YTaO4 (I-4m2)

YTaO4 was derived from YNbO4 (I-4m2; itself made from ZrO2 by substitution) by replacing Nb by Ta.

Method
We optimised the atoms and lattice with plane-wave PBEsol in VASP, keeping the symmetry. We then ran G0W0@PBEsol (VASP) on the result. For comparison we relaxed it with the machine-learned potential MACE-MPA-0.

A machine-learned potential finds that this structure, once disturbed, distorts and gains at least 15 meV per atom. The G0W0@PBEsol k-mesh misses a band edge, which was reached by a step of 0.19 eV along the PBEsol bands.

Structure
data_YTaO4
_symmetry_space_group_name_H-M 'I-4m2'
_symmetry_Int_Tables_number 119
_cell_length_a 3.987
_cell_length_b 3.987
_cell_length_c 11.012
_cell_angle_alpha 90
_cell_angle_beta 90
_cell_angle_gamma 90
loop_
_atom_site_label
_atom_site_fract_x
_atom_site_fract_y
_atom_site_fract_z
O1 0 0 0.1786
O2 0.5 0 0.0255
Y1 0.5 0 0.25
Ta1 0 0 0

Y has 6 O at 2.14 to 2.47 Å; Ta has 6 O at 1.97 to 2.01 Å.

Properties
Property | Method and value
Band gap (eV) | PBEsol gives 2.53, G0W0@PBEsol gives 4.18
Formation energy (eV/atom) | PBEsol gives −3.285, MACE-MPA-0 gives −3.372
Volume per atom (Å³) | PBEsol gives 14.59, MACE-MPA-0 gives 15.17
Harmonic-mean hole mass (m_e) | PBEsol gives 2.86
Mean electronic permittivity | PBEsol gives 4.51
Highest TO phonon at Γ (cm⁻¹) | PBEsol gives 708, MACE-MPA-0 gives 671

In PBEsol the gap is indirect; the valence edge is mainly O p; the conduction edge is mainly Ta d.

Experiment
A sample of this composition has been made, with a cell that fits P2/c (Lepple et al., 2020).

Stability
At 0 K, PBEsol finds it unstable against strain.

Computing times, on virtual CPUs of a shared server
Method | k-points | One run
PBEsol (VASP) | 7×7×7 | not given
MS2 (GPAW) | 7×7×7 | 5.8 min on 4 CPUs
PBE0@PBE (GPAW) | 4×4×4 | 5.6 min on 2 CPUs
G0W0@PBEsol (VASP) | 3×3×3 | not given
MACE-MPA-0 | n/a | under 1 s on 1 CPU
One run is the wall time to compute the 6-atom cell from scratch, at fixed geometry with those k-points, plus any analysis of its bands, orbitals and charges, which differs between methods.